Computed properties of BaCdCu4O6 (C2/m)

This crystal was derived from SrCu2O3 (Pmmn) by replacing Sr by Ba, then replacing 50% of the Ba by Cd in an ordered pattern.

Method
The geometry is from r2SCAN (VASP, 520 eV cutoff) under symmetry constraints. Values from PBEsol (VASP) and the machine-learned potential MACE-MPA-0 follow a separate relaxation.

Computing times, on virtual CPUs of a shared Intel Xeon server
Method | k-points | One run
r2SCAN (VASP) | 6×6×5 | not given
r2SCAN (GPAW) | 6×6×5 | 8.1 min on 8 CPUs
PBEsol (VASP) | 6×6×5 | not given
SCAN (VASP) | 6×6×5 | not given
OFR2 (VASP) | 6×6×5 | not given
HSE06 (VASP) | 3×3×3 | not given
HSE03 (VASP) | 3×3×3 | not given
MACE-MPA-0 | n/a | under 1 s on 1 CPU
PBEsol+DMFT (w2dynamics) | 6×6×6 | not given
One run is the wall time to compute the 12-atom cell from scratch, at fixed geometry with those k-points, plus any analysis of its bands, orbitals and charges, which differs between methods. DMFT's k-points and times are for primitive cells, which can have fewer atoms, and one run covers its bands and all the iterations of its loop.

A machine-learned potential finds that this structure, once disturbed, distorts and gains at least 29 meV per atom.

Properties
Formation energy (eV/atom): r2SCAN gives −1.110, PBEsol gives −0.986, MACE-MPA-0 gives −1.038
Volume per atom (Å³): r2SCAN gives 13.36, PBEsol gives 13.16, MACE-MPA-0 gives 13.82
Bulk modulus (GPa): MACE-MPA-0 gives 88

It has no band gap in r2SCAN. Dynamical mean-field theory (PBEsol+DMFT in w2dynamics; U = 9.4 eV and J = 0.98 eV on Cu d; a static U of 8 eV on O p) describes the paramagnet at 600 K. Such results depend on U and J, and a gap is typically 0.6 eV off. The paramagnet is an insulator, whose states are 58% Cu d just below the gap and 69% just above. It has a gap of about 1.3 eV and unscreened d moments of up to 0.8 μB.

Stability
At 0 K, PBEsol finds it unstable, with imaginary vibration at the zone centre (down to 189i cm⁻¹).

Structure
data_BaCdCu4O6
_symmetry_space_group_name_H-M 'C2/m'
_symmetry_Int_Tables_number 12
_cell_length_a 7.886
_cell_length_b 7.132
_cell_length_c 6.026
_cell_angle_alpha 90
_cell_angle_beta 108.96
_cell_angle_gamma 90
loop_
_atom_site_label
_atom_site_fract_x
_atom_site_fract_y
_atom_site_fract_z
O1 0.25 0.25 0
O2 0.0858 0.2247 0.3385
Cu1 0.3331 0.2602 0.3305
Cd1 0 0 0
Ba1 0 0.5 0

Ba has 8 O at 2.66 to 2.75 Å; Cd has 8 O at 2.51 to 2.66 Å; Cu has 4 O at 1.89 to 1.98 Å.